Relaxed structures: Hf2TiMoN2

In Hf2TiMoN2, one N atom in 8 (next to 4 Hf, 1 Mo and 1 Ti) was replaced by B, P or S. All runs used one cell of 24 atoms, in which the atoms and the lattice relaxed.

Hf2TiMoN2 (Amm2), relaxed in HISS:
{"group": "Amm2", "cell": {"a": 3.146, "b": 7.445, "c": 6.915}, "sites": [["Hf", "4e", 0.5, 0.2104, 0.9999], ["Mo", "2a", 0, 0, 0.7037], ["N", "2a", 0, 0, 0.0075], ["N", "2b", 0.5, 0, 0.4894], ["Ti", "2a", 0, 0, 0.2996]]}

B substituting for N (next to 4 Hf, 1 Mo and 1 Ti) in Hf2TiMoN2 (Amm2), 1 in 8, relaxed in r2SCAN:
{"group": "Imm2", "cell": {"a": 7.526, "b": 12.753, "c": 6.971}, "sites": [["B", "2a", 0, 0, 0.9984], ["Hf", "8e", 0.2114, 0.3763, 0.0003], ["Hf", "8e", 0.2125, 0.1295, 0.9986], ["Mo", "2a", 0, 0, 0.6957], ["Mo", "2b", 0, 0.5, 0.7065], ["Mo", "4d", 0, 0.2511, 0.7063], ["N", "2b", 0, 0.5, 0.0075], ["N", "4d", 0, 0.1286, 0.4914], ["N", "4d", 0, 0.2525, 0.0068], ["N", "4d", 0, 0.3768, 0.494], ["Ti", "2a", 0, 0, 0.3027], ["Ti", "2b", 0, 0.5, 0.2995], ["Ti", "4d", 0, 0.2513, 0.2987]]}

B substituting for N (next to 4 Hf, 1 Mo and 1 Ti) in Hf2TiMoN2 (Amm2), 1 in 8, relaxed in PBEsol:
{"group": "Imm2", "cell": {"a": 7.516, "b": 12.614, "c": 6.924}, "sites": [["B", "2a", 0, 0, 0.0016], ["Hf", "8e", 0.2106, 0.3763, 0.9998], ["Hf", "8e", 0.2121, 0.1295, 0.0013], ["Mo", "2a", 0, 0, 0.3055], ["Mo", "2b", 0, 0.5, 0.2951], ["Mo", "4d", 0, 0.2511, 0.2948], ["N", "2b", 0, 0.5, 0.994], ["N", "4d", 0, 0.1284, 0.5065], ["N", "4d", 0, 0.2523, 0.9944], ["N", "4d", 0, 0.3764, 0.5045], ["Ti", "2a", 0, 0, 0.6964], ["Ti", "2b", 0, 0.5, 0.7002], ["Ti", "4d", 0, 0.2512, 0.7011]]}

B substituting for N (next to 4 Hf, 1 Mo and 1 Ti) in Hf2TiMoN2 (Amm2), 1 in 8, relaxed in HSE06:
{"group": "Imm2", "cell": {"a": 7.513, "b": 12.758, "c": 6.924}, "sites": [["B", "2a", 0, 0, 0.0018], ["Hf", "8e", 0.2116, 0.3763, 0.9996], ["Hf", "8e", 0.2132, 0.1294, 0.0006], ["Mo", "2a", 0, 0, 0.3061], ["Mo", "2b", 0, 0.5, 0.2938], ["Mo", "4d", 0, 0.2511, 0.2941], ["N", "2b", 0, 0.5, 0.9919], ["N", "4d", 0, 0.1286, 0.5099], ["N", "4d", 0, 0.2523, 0.9925], ["N", "4d", 0, 0.3766, 0.5068], ["Ti", "2a", 0, 0, 0.6974], ["Ti", "2b", 0, 0.5, 0.7], ["Ti", "4d", 0, 0.2514, 0.7009]]}

B substituting for N (next to 4 Hf, 1 Mo and 1 Ti) in Hf2TiMoN2 (Amm2), 1 in 8, relaxed in HISS:
{"group": "Imm2", "cell": {"a": 7.483, "b": 12.738, "c": 6.913}, "sites": [["B", "2a", 0, 0, 0.0013], ["Hf", "8e", 0.2118, 0.3763, 0.9992], ["Hf", "8e", 0.2135, 0.1293, 0.0002], ["Mo", "2a", 0, 0, 0.3052], ["Mo", "2b", 0, 0.5, 0.2929], ["Mo", "4d", 0, 0.2509, 0.2934], ["N", "2b", 0, 0.5, 0.991], ["N", "4d", 0, 0.1287, 0.5127], ["N", "4d", 0, 0.2523, 0.9915], ["N", "4d", 0, 0.3767, 0.5085], ["Ti", "2a", 0, 0, 0.6975], ["Ti", "2b", 0, 0.5, 0.7003], ["Ti", "4d", 0, 0.2518, 0.7008]]}

P substituting for N (next to 4 Hf, 1 Mo and 1 Ti) in Hf2TiMoN2 (Amm2), 1 in 8, relaxed in r2SCAN:
{"group": "Imm2", "cell": {"a": 7.642, "b": 12.83, "c": 7.028}, "sites": [["Hf", "8e", 0.2102, 0.377, 0.0007], ["Hf", "8e", 0.2218, 0.1353, 0.9993], ["Mo", "2a", 0, 0, 0.3232], ["Mo", "2b", 0, 0.5, 0.2931], ["Mo", "4d", 0, 0.2502, 0.2947], ["N", "2b", 0, 0.5, 0.9916], ["N", "4d", 0, 0.1306, 0.5089], ["N", "4d", 0, 0.2537, 0.9937], ["N", "4d", 0, 0.3759, 0.5054], ["P", "2a", 0, 0, 0.002], ["Ti", "2a", 0, 0, 0.6821], ["Ti", "2b", 0, 0.5, 0.6984], ["Ti", "4d", 0, 0.2498, 0.7021]]}

P substituting for N (next to 4 Hf, 1 Mo and 1 Ti) in Hf2TiMoN2 (Amm2), 1 in 8, relaxed in PBEsol:
{"group": "Imm2", "cell": {"a": 7.636, "b": 12.677, "c": 6.981}, "sites": [["Hf", "8e", 0.2095, 0.3771, 0.0009], ["Hf", "8e", 0.2212, 0.1354, 0.0002], ["Mo", "2a", 0, 0, 0.3212], ["Mo", "2b", 0, 0.5, 0.2955], ["Mo", "4d", 0, 0.2501, 0.2954], ["N", "2b", 0, 0.5, 0.9938], ["N", "4d", 0, 0.1303, 0.5064], ["N", "4d", 0, 0.2536, 0.9949], ["N", "4d", 0, 0.3756, 0.504], ["P", "2a", 0, 0, 0.9997], ["Ti", "2a", 0, 0, 0.6807], ["Ti", "2b", 0, 0.5, 0.6988], ["Ti", "4d", 0, 0.2501, 0.7021]]}

P substituting for N (next to 4 Hf, 1 Mo and 1 Ti) in Hf2TiMoN2 (Amm2), 1 in 8, relaxed in HSE06:
{"group": "Imm2", "cell": {"a": 7.644, "b": 12.798, "c": 6.989}, "sites": [["Hf", "8e", 0.2099, 0.377, 0.0002], ["Hf", "8e", 0.2223, 0.135, 0.9984], ["Mo", "2a", 0, 0, 0.3267], ["Mo", "2b", 0, 0.5, 0.2932], ["Mo", "4d", 0, 0.2503, 0.2955], ["N", "2b", 0, 0.5, 0.9899], ["N", "4d", 0, 0.1307, 0.5105], ["N", "4d", 0, 0.2534, 0.9932], ["N", "4d", 0, 0.3756, 0.5054], ["P", "2a", 0, 0, 0.0043], ["Ti", "2a", 0, 0, 0.6834], ["Ti", "2b", 0, 0.5, 0.6959], ["Ti", "4d", 0, 0.2491, 0.7014]]}

S substituting for N (next to 4 Hf, 1 Mo and 1 Ti) in Hf2TiMoN2 (Amm2), 1 in 8, relaxed in r2SCAN:
{"group": "Imm2", "cell": {"a": 7.65, "b": 12.765, "c": 7.023}, "sites": [["Hf", "8e", 0.2097, 0.3764, 0.0013], ["Hf", "8e", 0.2225, 0.1337, 0.9994], ["Mo", "2a", 0, 0, 0.3193], ["Mo", "2b", 0, 0.5, 0.2946], ["Mo", "4d", 0, 0.25, 0.2959], ["N", "2b", 0, 0.5, 0.9927], ["N", "4d", 0, 0.1295, 0.508], ["N", "4d", 0, 0.2521, 0.9941], ["N", "4d", 0, 0.3751, 0.5062], ["S", "2a", 0, 0, 0.9982], ["Ti", "2a", 0, 0, 0.6807], ["Ti", "2b", 0, 0.5, 0.6991], ["Ti", "4d", 0, 0.2491, 0.702]]}

S substituting for N (next to 4 Hf, 1 Mo and 1 Ti) in Hf2TiMoN2 (Amm2), 1 in 8, relaxed in PBEsol:
{"group": "Imm2", "cell": {"a": 7.639, "b": 12.617, "c": 6.975}, "sites": [["Hf", "8e", 0.2092, 0.3765, 0.9984], ["Hf", "8e", 0.2215, 0.1338, 0.9999], ["Mo", "2a", 0, 0, 0.6826], ["Mo", "2b", 0, 0.5, 0.7035], ["Mo", "4d", 0, 0.2499, 0.7035], ["N", "2b", 0, 0.5, 0.0057], ["N", "4d", 0, 0.1293, 0.4942], ["N", "4d", 0, 0.2523, 0.0049], ["N", "4d", 0, 0.375, 0.4953], ["S", "2a", 0, 0, 0.0031], ["Ti", "2a", 0, 0, 0.3195], ["Ti", "2b", 0, 0.5, 0.3008], ["Ti", "4d", 0, 0.2494, 0.2981]]}

S substituting for N (next to 4 Hf, 1 Mo and 1 Ti) in Hf2TiMoN2 (Amm2), 1 in 8, relaxed in HSE06:
{"group": "Imm2", "cell": {"a": 7.645, "b": 12.735, "c": 6.986}, "sites": [["Hf", "8e", 0.2093, 0.3764, 0.9993], ["Hf", "8e", 0.2225, 0.1335, 0.0012], ["Mo", "2a", 0, 0, 0.6785], ["Mo", "2b", 0, 0.5, 0.7049], ["Mo", "4d", 0, 0.2502, 0.7028], ["N", "2b", 0, 0.5, 0.0083], ["N", "4d", 0, 0.1295, 0.4908], ["N", "4d", 0, 0.2518, 0.0063], ["N", "4d", 0, 0.375, 0.4935], ["S", "2a", 0, 0, 0.0005], ["Ti", "2a", 0, 0, 0.3186], ["Ti", "2b", 0, 0.5, 0.3026], ["Ti", "4d", 0, 0.2487, 0.2991]]}

S substituting for N (next to 4 Hf, 1 Mo and 1 Ti) in Hf2TiMoN2 (Amm2), 1 in 8, relaxed in HISS:
{"group": "Imm2", "cell": {"a": 7.613, "b": 12.722, "c": 6.974}, "sites": [["Hf", "8e", 0.2094, 0.3764, 0], ["Hf", "8e", 0.2228, 0.1335, 0.002], ["Mo", "2a", 0, 0, 0.6768], ["Mo", "2b", 0, 0.5, 0.7063], ["Mo", "4d", 0, 0.2502, 0.7029], ["N", "2b", 0, 0.5, 0.0103], ["N", "4d", 0, 0.1299, 0.4881], ["N", "4d", 0, 0.2518, 0.0069], ["N", "4d", 0, 0.3752, 0.4918], ["S", "2a", 0, 0, 0.9993], ["Ti", "2a", 0, 0, 0.3177], ["Ti", "2b", 0, 0.5, 0.3036], ["Ti", "4d", 0, 0.2483, 0.2994]]}
